BaAgAuSe2 (Cmme)

BaAgAuSe2 was built from BaAgAuS2 (Cmme) by replacing S by Se.

We optimised the atoms and lattice with plane-wave HSE06 in our DFT code, keeping the symmetry. For comparison we relaxed it with r2SCAN (our DFT code), r2SCAN+SOC (our DFT code) and the machine-learned potential PET-OMAD-S.

Computing times, on virtual CPUs of a shared Intel Xeon server
Method | k-points | One run
HSE06 (our DFT code) | 5×5×5 | 64 s on 6 CPUs
r2SCAN (our DFT code) | 5×5×5 | 2.4 min on 1 CPU
r2SCAN+SOC (our DFT code) | 5×5×5 | 2.6 min on 2 CPUs
B1WC (VASP) | 3×3×3 | not given
PET-OMAD-S | n/a | under 1 s on 1 CPU
One run is the wall time to compute the 10-atom cell from scratch, at fixed geometry with those k-points, plus any analysis of its bands, orbitals and charges, which differs between methods.

data_BaAgAuSe2
_symmetry_space_group_name_H-M 'Cmme'
_symmetry_Int_Tables_number 67
_cell_length_a 6.154
_cell_length_b 14.484
_cell_length_c 5.803
_cell_angle_alpha 90
_cell_angle_beta 90
_cell_angle_gamma 90
loop_
_atom_site_label
_atom_site_fract_x
_atom_site_fract_y
_atom_site_fract_z
Se1 0 0.1334 0.2404
Ag1 0.25 0 0
Ba1 0 0.25 0.7436
Au1 0 0 0.5

Property | HSE06 | r2SCAN | r2SCAN+SOC | PET-OMAD-S
Band gap (eV) | 1.47 | 1.04 | 0.98 | n/a
Formation energy (eV/atom) | −0.989 | −1.010 | −1.002 | −0.824
Volume per atom (Å³) | 25.86 | 25.71 | 25.64 | 24.44
Bulk modulus (GPa) | n/a | n/a | n/a | 51
Harmonic-mean electron mass (m_e) | n/a | 0.328 | 0.329 | n/a
Harmonic-mean hole mass (m_e) | n/a | 0.35 | 0.35 | n/a
Shear modulus (GPa) | n/a | n/a | n/a | 14

In HSE06 the gap is indirect. PBEsol in our DFT code disagrees on the band gap, giving 0.37 eV.

At 0 K, PBEsol in our DFT code finds a vibration that is very soft or unstable.